Trigonal Mn2NiNbO6 from first principles

This crystal was derived from Mn2FeNbO6 (R3) by replacing Fe by Ni.

The geometry is from PBEsol (VASP, 520 eV cutoff) under symmetry constraints. Values from the machine-learned potential MACE-MPA-0 follow a separate relaxation.

Computing times, on virtual CPUs of a shared server
Method | k-points | One run
PBEsol (VASP) | 7×7×7 | 2.8 min on 4 CPUs
MACE-MPA-0 | n/a | under 1 s on 1 CPU
One run is the wall time to compute the 10-atom cell from scratch, at fixed geometry with those k-points, plus any analysis of its bands, orbitals and charges, which differs between methods.

A machine-learned potential finds that this structure, once disturbed, distorts and gains at least 12 meV per atom. The density of states is a broadened average over interpolated bands, and can be 20% or more from the value at the Fermi level itself. PBEsol often misses the gap of magnetic compounds like this one. The formation energy's elemental references include antiferromagnetic fcc Mn. Bulk Mn2NiNbO6 was computed with parallel spins. At its relaxed geometry under PBEsol, the lower of two antiparallel starts ends about 50 meV per magnetic atom lower, so the moment, gap and stability given are not the ground state's.

The crystal is trigonal (R3). Its primitive cell in extended XYZ format, in Å:
10
Lattice="2.5069 1.4474 4.7247 -2.5069 1.4474 4.7247 0 -2.8948 4.7247" pbc="T T T"
O 1.522 0.035 8.666
O -0.792 1.3 8.666
O -0.73 -1.336 8.666
O -1.642 0.122 6.413
O 0.716 -1.483 6.413
O 0.926 1.361 6.413
Mn 0 0 7.385
Mn 0 0 0.198
Ni 0 0 10.188
Nb 0 0 3.018

Property | PBEsol | MACE-MPA-0
Formation energy (eV/atom) | −1.776 | n/a
Spin moment per atom (μB) | 0.90 | n/a
Volume per atom (Å³) | 10.29 | 11.38
Density of states at E_F (states/eV per atom) | 0.44 | n/a

It has no band gap in PBEsol, and the states at the Fermi level are mainly Mn d and Ni d.

At 0 K, MACE-MPA-0 finds it unstable, with imaginary vibration at the zone centre (down to 144i cm⁻¹).